Relaxed structures: MgCdSn2O6

One point defect at a time was put into MgCdSn2O6: Mg vacancy; Cd vacancy; Sn vacancy (site 2 of 2). The perfect cell has 40 atoms. Its lattice was held, and the atoms relaxed.

A neutral Mg vacancy in MgCdSn2O6 (R3), 40-atom cell, spin-polarized, relaxed in PBEsol (VASP):
{"group": "R3", "cell": {"a": 10.795, "c": 14.427}, "sites": [["Cd", "3a", 0, 0, 0.3686], ["Cd", "9b", 0.0088, 0.5057, 0.3644], ["Mg", "9b", 0.0008, 0.5002, 0.6425], ["O", "9b", 0.0118, 0.3334, 0.5796], ["O", "9b", 0.0124, 0.8208, 0.5782], ["O", "9b", 0.0278, 0.1803, 0.0841], ["O", "9b", 0.0343, 0.6832, 0.0817], ["O", "9b", 0.1487, 0.4678, 0.0858], ["O", "9b", 0.1545, 0.1519, 0.2429], ["O", "9b", 0.1602, 0.0195, 0.7561], ["O", "9b", 0.1659, 0.6744, 0.5768], ["Sn", "3a", 0, 0, 0.1505], ["Sn", "3a", 0, 0, 0.8446], ["Sn", "9b", 0.0019, 0.4998, 0.8524], ["Sn", "9b", 0.0019, 0.5033, 0.1533]]}

A neutral Cd vacancy in MgCdSn2O6 (R3), 40-atom cell, spin-polarized, relaxed in PBEsol (VASP):
{"group": "R3", "cell": {"a": 10.795, "c": 14.427}, "sites": [["Cd", "9b", 0.1673, 0.3365, 0.7018], ["Mg", "3a", 0, 0, 0.6424], ["Mg", "9b", 0.1689, 0.8284, 0.9767], ["O", "9b", 0.0132, 0.3345, 0.5783], ["O", "9b", 0.0138, 0.8361, 0.5766], ["O", "9b", 0.0324, 0.6794, 0.0828], ["O", "9b", 0.0327, 0.1767, 0.0855], ["O", "9b", 0.1381, 0.4552, 0.0832], ["O", "9b", 0.152, 0.0183, 0.7504], ["O", "9b", 0.1614, 0.161, 0.2421], ["O", "9b", 0.1643, 0.6772, 0.5767], ["Sn", "3a", 0, 0, 0.1646], ["Sn", "3a", 0, 0, 0.8523], ["Sn", "9b", 0.0002, 0.5001, 0.1511], ["Sn", "9b", 0.1668, 0.8322, 0.1849]]}

A neutral Sn vacancy (site 2 of 2) in MgCdSn2O6 (R3), 40-atom cell, spin-polarized, relaxed in PBEsol (VASP):
{"group": "R3", "cell": {"a": 10.795, "c": 14.427}, "sites": [["Cd", "3a", 0, 0, 0.3712], ["Cd", "9b", 0.166, 0.8308, 0.6995], ["Mg", "3a", 0, 0, 0.6557], ["Mg", "9b", 0.1678, 0.3375, 0.9768], ["O", "9b", 0.0006, 0.8468, 0.2441], ["O", "9b", 0.0098, 0.3361, 0.576], ["O", "9b", 0.0146, 0.8379, 0.5769], ["O", "9b", 0.034, 0.6776, 0.0844], ["O", "9b", 0.0347, 0.1817, 0.0838], ["O", "9b", 0.1449, 0.6835, 0.5846], ["O", "9b", 0.1467, 0.4669, 0.0854], ["O", "9b", 0.1581, 0.016, 0.7418], ["Sn", "3a", 0, 0, 0.1515], ["Sn", "9b", 0.1654, 0.8309, 0.1853], ["Sn", "9b", 0.1679, 0.3431, 0.4847]]}
